Relaxed structures: VPtS4

In VPtS4, every V atom was replaced by Nb or Ta. Each began in the structure of VPtS4, and the atoms and the lattice relaxed within its symmetry.

NbPtS4 (P2/m), held on the lattice of VPtS4, relaxed in PBE+D3(BJ) (GPAW):
{"group": "P2/m", "cell": {"a": 5.103, "b": 3.41, "c": 5.99, "beta": 90.08}, "sites": [["Nb", "1f", 0, 0.5, 0.5], ["Pt", "1a", 0, 0, 0], ["S", "2m", 0.2834, 0, 0.6729], ["S", "2n", 0.2669, 0.5, 0.1644]]}
